Orthorhombic ScSnCl5 from first principles

This crystal was modelled from ScSnF5 (Immm) by replacing F by Cl.

r2SCAN: meta-GGA DFT (VASP), gave the structure
HSE06: hybrid DFT (VASP), at the r2SCAN geometry
PBEsol: plane-wave DFT (VASP), relaxed for itself
PET-MAD-S 1.6: machine-learned potential, relaxed for itself

Computing times, on virtual CPUs of a shared Intel Xeon server
Method | k-points | One run
r2SCAN (VASP) | 6×6×6 | not given
r2SCAN (GPAW) | 6×6×6 | 11 min on 8 CPUs
PBEsol (VASP) | 6×6×6 | not given
HSE06 (VASP) | 6×6×6 | not given
PET-MAD-S 1.6 | n/a | under 1 s on 1 CPU
One run is the wall time to compute the 7-atom cell from scratch, at fixed geometry with those k-points, plus any analysis of its bands, orbitals and charges, which differs between methods. HSE06 (VASP) takes its exact exchange from every second k-point along each axis.

A machine-learned potential finds that this structure, once disturbed, distorts and gains at least 25 meV per atom.

The crystal is orthorhombic (Immm). Its primitive cell in POSCAR format:
ScSnCl5
1.0
-2.4653 4.1588 5.2017
2.4653 -4.1588 5.2017
2.4653 4.1588 -5.2017
Cl Sc Sn
5 1 1
Direct
0 0.5 0.5
0.3017 0 0.3017
0.6983 0 0.6983
0.2373 0.2373 0
0.7627 0.7627 0
0 0 0
0.5 0.5 0

Sc has 6 Cl at 2.47 to 2.51 Å; Sn has 6 Cl at 2.73 to 2.97 Å.

Property | r2SCAN | HSE06 | PBEsol | PET-MAD-S 1.6
Band gap (eV) | 2.52 | 3.22 | 2.07 | n/a
Formation energy (eV/atom) | −1.767 | n/a | −1.599 | −1.798
Volume per atom (Å³) | 30.48 | n/a | 29.70 | 30.53

In r2SCAN the gap is indirect; the valence edge is mainly Cl p and Sn s; the conduction edge is mainly Sc d.

At 0 K, PET-MAD-S 1.6 finds it unstable, with imaginary vibration at the zone centre (down to 72i cm⁻¹).